Computed properties of GeNb3C3Sn (R3m)

This crystal was modelled from GeSi3C3Sn (R3m; itself made from SiC by substitution) by replacing Si by Nb.

Structure relaxed by r2SCAN in a DFT program. Relaxed separately: the hybrid HSE06 and PBEsol.

Computing times, on virtual CPUs of a shared AMD EPYC server
Method | k-points | One run
r2SCAN | 11×11×11 | 2.8 min on 1 CPU
PBEsol | 11×11×11 | 1.8 min on 1 CPU
HSE06 | 9×9×9 | 60 s on 12 CPUs
One run is the wall time to compute the 8-atom cell from scratch, at fixed geometry with those k-points, plus any analysis of its bands, orbitals and charges, which differs between methods.

A machine-learned potential finds that this structure, once disturbed, distorts and gains at least 79 meV per atom. The formation energy's elemental references include diamond-cubic C. HSE06 tends to make a metal's bands too wide and its moments too large, so a GGA is often nearer to measurement. The density of states is a broadened average over interpolated bands, and can be 20% or more from the value at the Fermi level itself.

Formation energy (eV/atom): r2SCAN gives 0.320, HSE06 gives 0.388, PBEsol gives 0.412
Volume per atom (Å³): r2SCAN gives 16.45, HSE06 gives 16.21, PBEsol gives 16.11
Density of states at E_F (states/eV per atom): r2SCAN gives 0.62, HSE06 gives 0.49, PBEsol gives 0.63
Highest phonon at Γ (cm⁻¹): r2SCAN gives 623, HSE06 gives 636, PBEsol gives 620

It has no band gap in r2SCAN, and the states at the Fermi level are mainly Nb d. It has none in HSE06 either.

At 0 K, r2SCAN finds it unstable, with imaginary vibration at the zone centre (down to 29i cm⁻¹). In r2SCAN it is unstable against its elements.

{"space_group": "R3m (No. 160, hexagonal axes)", "abc_angstrom": [3.402, 3.402, 39.39], "angles": [90, 90, 120], "sites": [["C", "3a", 0, 0, 0.0083], ["C", "3a", 0, 0, 0.7537], ["C", "3a", 0, 0, 0.49], ["Nb", "3a", 0, 0, 0.808], ["Nb", "3a", 0, 0, 0.5421], ["Nb", "3a", 0, 0, 0.3237], ["Ge", "3a", 0, 0, 0.2576], ["Sn", "3a", 0, 0, 0.0665]]}